Relaxed structures: ZrTiN2O

Hydrostatic pressure was applied to ZrTiN2O. The atoms and the lattice relaxed at each pressure.

ZrTiN2O (Cm), at 5 GPa, relaxed in PBEsol (VASP):
{"group": "Cm", "cell": {"a": 13.029, "b": 3.155, "c": 7.925, "beta": 102.21}, "sites": [["N", "2a", 0.04, 0.5, 0.6579], ["N", "2a", 0.1227, 0, 0.2912], ["N", "2a", 0.1679, 0, 0.9533], ["N", "2a", 0.3312, 0.5, 0.0521], ["N", "2a", 0.3793, 0.5, 0.721], ["N", "2a", 0.4678, 0, 0.3371], ["O", "2a", 0.0019, 0.5, 0.002], ["O", "2a", 0.2083, 0, 0.6115], ["O", "2a", 0.2855, 0.5, 0.3808], ["Ti", "2a", 0.0333, 0, 0.7988], ["Ti", "2a", 0.1253, 0.5, 0.4726], ["Ti", "2a", 0.4715, 0.5, 0.1949], ["Zr", "2a", 0.1845, 0.5, 0.1287], ["Zr", "2a", 0.3124, 0, 0.8756], ["Zr", "2a", 0.3685, 0, 0.5226]]}

ZrTiN2O (Cm), at 10 GPa, relaxed in PBEsol (VASP):
{"group": "Cm", "cell": {"a": 12.948, "b": 3.134, "c": 7.876, "beta": 102.11}, "sites": [["N", "2a", 0.04, 0.5, 0.6577], ["N", "2a", 0.1232, 0, 0.2914], ["N", "2a", 0.1678, 0, 0.9528], ["N", "2a", 0.3312, 0.5, 0.053], ["N", "2a", 0.3789, 0.5, 0.7211], ["N", "2a", 0.4678, 0, 0.3369], ["O", "2a", 0.0017, 0.5, 0.0014], ["O", "2a", 0.2081, 0, 0.6121], ["O", "2a", 0.2853, 0.5, 0.3808], ["Ti", "2a", 0.0332, 0, 0.7993], ["Ti", "2a", 0.1256, 0.5, 0.4728], ["Ti", "2a", 0.4715, 0.5, 0.1941], ["Zr", "2a", 0.1844, 0.5, 0.1291], ["Zr", "2a", 0.3124, 0, 0.8751], ["Zr", "2a", 0.3687, 0, 0.5223]]}

ZrTiN2O (Cm), at 20 GPa, relaxed in PBEsol (VASP):
{"group": "Cm", "cell": {"a": 12.804, "b": 3.097, "c": 7.79, "beta": 101.95}, "sites": [["N", "2a", 0.0401, 0.5, 0.6575], ["N", "2a", 0.124, 0, 0.292], ["N", "2a", 0.1678, 0, 0.9519], ["N", "2a", 0.3312, 0.5, 0.0545], ["N", "2a", 0.3782, 0.5, 0.7211], ["N", "2a", 0.468, 0, 0.3366], ["O", "2a", 0.0013, 0.5, 0.0004], ["O", "2a", 0.2079, 0, 0.6131], ["O", "2a", 0.2851, 0.5, 0.3807], ["Ti", "2a", 0.0331, 0, 0.8002], ["Ti", "2a", 0.1261, 0.5, 0.4733], ["Ti", "2a", 0.4716, 0.5, 0.1927], ["Zr", "2a", 0.1842, 0.5, 0.1297], ["Zr", "2a", 0.3124, 0, 0.8745], ["Zr", "2a", 0.3691, 0, 0.5218]]}
